Relaxed structures: MgMoN2

Superlattices of MgMoN2 and MgCrN2 were built with (0001) interfaces. Each has n planes of Mo and then n of Cr, and n was varied. Each stands free: its atoms and lattice relaxed, so the two kinds of layer share one in-plane lattice. The two pure crystals are given unstrained, in the same structure.

MgMoN2 (P63/mmc), relaxed in r2SCAN-L (VASP):
{"group": "P6_3/mmc", "cell": {"a": 2.916, "c": 10.523}, "sites": [["Mg", "2a", 0, 0, 0], ["Mo", "2c", "1/3", "2/3", 0.25], ["N", "4f", "1/3", "2/3", 0.6266]]}

Mg2CrMoN4 (P-6m2), 1 + 1 superlattice, relaxed in PBEsol (VASP):
{"group": "P-6m2", "cell": {"a": 2.843, "c": 10.35}, "sites": [["Cr", "1e", "2/3", "1/3", 0], ["Mg", "2g", 0, 0, 0.2439], ["Mo", "1d", "1/3", "2/3", 0.5], ["N", "2h", "1/3", "2/3", 0.1133], ["N", "2i", "2/3", "1/3", 0.3753]]}

Mg2CrMoN4 (P-6m2), 1 + 1 superlattice, relaxed in r2SCAN-L (VASP):
{"group": "P-6m2", "cell": {"a": 2.859, "c": 10.358}, "sites": [["Cr", "1e", "2/3", "1/3", 0], ["Mg", "2g", 0, 0, 0.2441], ["Mo", "1d", "1/3", "2/3", 0.5], ["N", "2h", "1/3", "2/3", 0.1148], ["N", "2i", "2/3", "1/3", 0.3739]]}

Mg2CrMoN4 (P-3m1), 2 + 2 superlattice, relaxed in PBEsol (VASP):
{"group": "P-3m1", "cell": {"a": 2.842, "c": 20.704}, "sites": [["Cr", "2d", "1/3", "2/3", 0.1223], ["Mg", "1a", 0, 0, 0], ["Mg", "1b", 0, 0, 0.5], ["Mg", "2c", 0, 0, 0.2442], ["Mo", "2d", "1/3", "2/3", 0.6277], ["N", "2d", "1/3", "2/3", 0.3099], ["N", "2d", "1/3", "2/3", 0.4347], ["N", "2d", "1/3", "2/3", 0.8211], ["N", "2d", "1/3", "2/3", 0.9343]]}

Mg2CrMoN4 (P-3m1), 2 + 2 superlattice, relaxed in r2SCAN-L (VASP):
{"group": "P-3m1", "cell": {"a": 2.86, "c": 20.715}, "sites": [["Cr", "2d", "1/3", "2/3", 0.1222], ["Mg", "1a", 0, 0, 0], ["Mg", "1b", 0, 0, 0.5], ["Mg", "2c", 0, 0, 0.244], ["Mo", "2d", "1/3", "2/3", 0.6278], ["N", "2d", "1/3", "2/3", 0.3091], ["N", "2d", "1/3", "2/3", 0.4354], ["N", "2d", "1/3", "2/3", 0.8204], ["N", "2d", "1/3", "2/3", 0.9351]]}

MgCrN2 (P63/mmc), relaxed in PBEsol (VASP):
{"group": "P6_3/mmc", "cell": {"a": 2.766, "c": 10.22}, "sites": [["Cr", "2c", "1/3", "2/3", 0.25], ["Mg", "2a", 0, 0, 0], ["N", "4f", "1/3", "2/3", 0.6345]]}

MgCrN2 (P63/mmc), relaxed in r2SCAN-L (VASP):
{"group": "P6_3/mmc", "cell": {"a": 2.784, "c": 10.215}, "sites": [["Cr", "2c", "1/3", "2/3", 0.25], ["Mg", "2a", 0, 0, 0], ["N", "4f", "1/3", "2/3", 0.633]]}
